Relaxed structures: Y4Ag

One point defect at a time was put into Y4Ag: Y vacancy (4-fold site); Ag vacancy; Ag interstitial. The perfect cell has 25 atoms. Its lattice was held, and the atoms relaxed.

Y4Ag (I4/mmm), relaxed in PBEsol (VASP):
{"group": "I4/mmm", "cell": {"a": 3.511, "c": 22.577}, "sites": [["Ag", "2a", 0, 0, 0], ["Y", "4e", 0, 0, 0.1956], ["Y", "4e", 0, 0, 0.4178]]}

A neutral Y vacancy (4-fold site) in Y4Ag (I4/mmm), 25-atom cell, relaxed in r2SCAN (VASP):
{"group": "I4", "cell": {"a": 7.99, "c": 23.345}, "sites": [["Ag", "2a", 0, 0, 0.7912], ["Ag", "8c", 0.1068, 0.3366, 0.3047], ["Y", "2a", 0, 0, 0.3589], ["Y", "2a", 0, 0, 0.6125], ["Y", "2a", 0, 0, 0.9963], ["Y", "8c", 0.0975, 0.2963, 0.4939], ["Y", "8c", 0.1013, 0.3103, 0.1022], ["Y", "8c", 0.1084, 0.294, 0.8821], ["Y", "8c", 0.1313, 0.3077, 0.723]]}

A neutral Y vacancy (4-fold site) in Y4Ag (I4/mmm), 25-atom cell, relaxed in PBEsol (VASP):
{"group": "I4", "cell": {"a": 7.852, "c": 22.577}, "sites": [["Ag", "2a", 0, 0, 0.7917], ["Ag", "8c", 0.1062, 0.3321, 0.3041], ["Y", "2a", 0, 0, 0.3648], ["Y", "2a", 0, 0, 0.6106], ["Y", "2a", 0, 0, 0.9963], ["Y", "8c", 0.0981, 0.2967, 0.4944], ["Y", "8c", 0.1012, 0.3087, 0.1017], ["Y", "8c", 0.106, 0.2946, 0.8839], ["Y", "8c", 0.1276, 0.3066, 0.7206]]}

A neutral Ag vacancy in Y4Ag (I4/mmm), 25-atom cell, relaxed in r2SCAN (VASP):
{"group": "I4/m", "cell": {"a": 7.99, "c": 23.345}, "sites": [["Ag", "8h", 0.1, 0.294, 0.5], ["Y", "4e", 0, 0, 0.1954], ["Y", "4e", 0, 0, 0.4196], ["Y", "16i", 0.0964, 0.2995, 0.0779], ["Y", "16i", 0.1014, 0.3016, 0.3061]]}

A neutral Ag vacancy in Y4Ag (I4/mmm), 25-atom cell, relaxed in PBEsol (VASP):
{"group": "I4/m", "cell": {"a": 7.852, "c": 22.577}, "sites": [["Ag", "8h", 0.0989, 0.2955, 0.5], ["Y", "4e", 0, 0, 0.1959], ["Y", "4e", 0, 0, 0.4168], ["Y", "16i", 0.0977, 0.2991, 0.0806], ["Y", "16i", 0.1007, 0.3016, 0.3059]]}

A neutral Ag interstitial in Y4Ag (I4/mmm), 25-atom cell, relaxed in r2SCAN (VASP):
{"group": "I4", "cell": {"a": 7.99, "c": 23.345}, "sites": [["Ag", "2a", 0, 0, 0.1458], ["Ag", "2a", 0, 0, 0.7943], ["Ag", "8c", 0.108, 0.3425, 0.2979], ["Y", "2a", 0, 0, 0.2634], ["Y", "2a", 0, 0, 0.3969], ["Y", "2a", 0, 0, 0.5995], ["Y", "2a", 0, 0, 0.9931], ["Y", "8c", 0.1006, 0.3048, 0.4909], ["Y", "8c", 0.1057, 0.314, 0.0988], ["Y", "8c", 0.1195, 0.2971, 0.876], ["Y", "8c", 0.1248, 0.3024, 0.7148]]}

A neutral Ag interstitial in Y4Ag (I4/mmm), 25-atom cell, relaxed in PBEsol (VASP):
{"group": "I4", "cell": {"a": 7.852, "c": 22.577}, "sites": [["Ag", "2a", 0, 0, 0.1428], ["Ag", "2a", 0, 0, 0.794], ["Ag", "8c", 0.1084, 0.3417, 0.2989], ["Y", "2a", 0, 0, 0.2619], ["Y", "2a", 0, 0, 0.3956], ["Y", "2a", 0, 0, 0.6009], ["Y", "2a", 0, 0, 0.9938], ["Y", "8c", 0.1013, 0.3024, 0.4915], ["Y", "8c", 0.1065, 0.3172, 0.0975], ["Y", "8c", 0.1168, 0.2967, 0.8792], ["Y", "8c", 0.1243, 0.303, 0.7124]]}
